Pt4Zn3Ag (I4/mmm)

This crystal was modelled from PtZn (P4/mmm) by replacing 25% of the Zn by Ag in an ordered pattern.

We optimised the atoms and lattice with plane-wave PBEsol, keeping the symmetry. For comparison we relaxed it with the machine-learned potential PET-MAD-S 1.6.

Computing times, on virtual CPUs of a shared Intel Xeon (Granite Rapids) server
Method | k-points | One run
PBEsol | 8×8×8 | 70 s on 1 CPU
PET-MAD-S 1.6 | n/a | under 1 s on 1 CPU
One run is the wall time to compute the 8-atom cell from scratch, at fixed geometry with those k-points, plus any analysis of its bands, orbitals and charges, which differs between methods.

The density of states is a broadened average over interpolated bands, and can be 20% or more from the value at the Fermi level itself.

The crystal is tetragonal (I4/mmm). Its primitive cell in JSON:
{"lattice_angstrom": [[2.8276, 2.8276, 3.6171], [-2.8276, 2.8276, -3.6171], [-2.8276, 2.8276, 3.6171]], "species": ["Ag", "Zn", "Zn", "Zn", "Pt", "Pt", "Pt", "Pt"], "fractional": [[0.5, 0.0, 0.0], [0.5, 0.5, 0.5], [0.0, 0.0, 0.5], [0.0, 0.5, 0.0], [0.0, 0.0, 0.0], [0.0, 0.5, 0.5], [0.5, 0.0, 0.5], [0.5, 0.5, 0.0]]}

Property | Method and value
Formation energy (eV/atom) | PBEsol gives −0.395, PET-MAD-S 1.6 gives −0.473
Volume per atom (Å³) | PBEsol gives 14.46, PET-MAD-S 1.6 gives 14.74
Bulk modulus (GPa) | PBEsol gives 201, PET-MAD-S 1.6 gives 174
Density of states within 0.4 eV of E_F (states/eV per atom) | PBEsol gives 0.32
Shear modulus (GPa) | PBEsol gives 69, PET-MAD-S 1.6 gives 65

It has no band gap in PBEsol.

At 0 K, PBEsol finds no imaginary vibration at the zone centre.